Crystal record: Ta2Mo2CN (I-4m2)

Ta2Mo2CN was modelled from Ti2Mo2CN (I-4m2; itself made from Ti2N by substitution) by replacing Ti by Ta.

The geometry is from PBEsol (420 eV cutoff) under symmetry constraints. Values from the machine-learned potential MACE-MPA-0 follow a separate relaxation.

Computing times, on virtual CPUs of a shared Intel Xeon (Granite Rapids) server
Method | k-points | One run
PBEsol | 12×12×12 | 1.7 min on 1 CPU
r2SCAN | 12×12×12 | 2.7 min on 1 CPU
MACE-MPA-0 | n/a | under 1 s on 1 CPU
One run is the wall time to compute the 6-atom cell from scratch, at fixed geometry with those k-points, plus any analysis of its bands, orbitals and charges, which differs between methods.

The formation energy's elemental references include diamond-cubic C. The plasma energy is the unscreened one, from the bands' slopes on the Fermi surface, which was sampled on a fine grid of its own, and not on the k-mesh. It is not the plasmon's energy, which is shifted by transitions between bands. Among metals that have been measured, Drude fits to optical data mostly come within 10% of such values for simple and noble metals. They are up to about 40% lower for transition metals and their compounds, and lower still for strongly correlated ones. The mean over directions is a root mean square. Spin-orbit coupling can matter with Ta: in tests on metals with 5d elements, it lowered the plasma energy by 5% typically and 17% at most. The resistivity is only the part that phonons cause in a perfect, ordered crystal, by the Boltzmann equation with harmonic phonons and no thermal expansion. In tests, half of 39 compounds measured 1.2 to 2 times PBEsol's, in part from their defects. A third measured more, carbides often several times as much, and a few somewhat less. Spin-orbit coupling is left out, and can matter with Ta: in tests with Ta, W, Re, Ir and Pt, leaving it out put the resistivity 4 to 36% low. The mean over directions is the inverse of the mean conductivity, and is near a polycrystal's value.

data_Ta2Mo2CN
_symmetry_space_group_name_H-M 'I-4m2'
_symmetry_Int_Tables_number 119
_cell_length_a 4.334
_cell_length_b 4.334
_cell_length_c 8.027
_cell_angle_alpha 90
_cell_angle_beta 90
_cell_angle_gamma 90
loop_
_atom_site_label
_atom_site_fract_x
_atom_site_fract_y
_atom_site_fract_z
C1 0 0.5 0.25
N1 0 0 0
Ta1 0 0 0.2604
Mo1 0.5 0 0.0108

Property | Method and value
Formation energy (eV/atom) | PBEsol gives −0.512, MACE-MPA-0 gives −0.392
Volume per atom (Å³) | PBEsol gives 12.56, MACE-MPA-0 gives 12.70
Resistivity from phonons at 300 K (mean over directions), in μΩ cm | PBEsol gives 28.0
Drude plasma energy (mean over directions), in eV | PBEsol gives 4.30

It has no band gap in PBEsol, and the states at the Fermi level are mainly Mo d and Ta d.

At 0 K, PBEsol finds no imaginary vibration in a supercell of 162 atoms.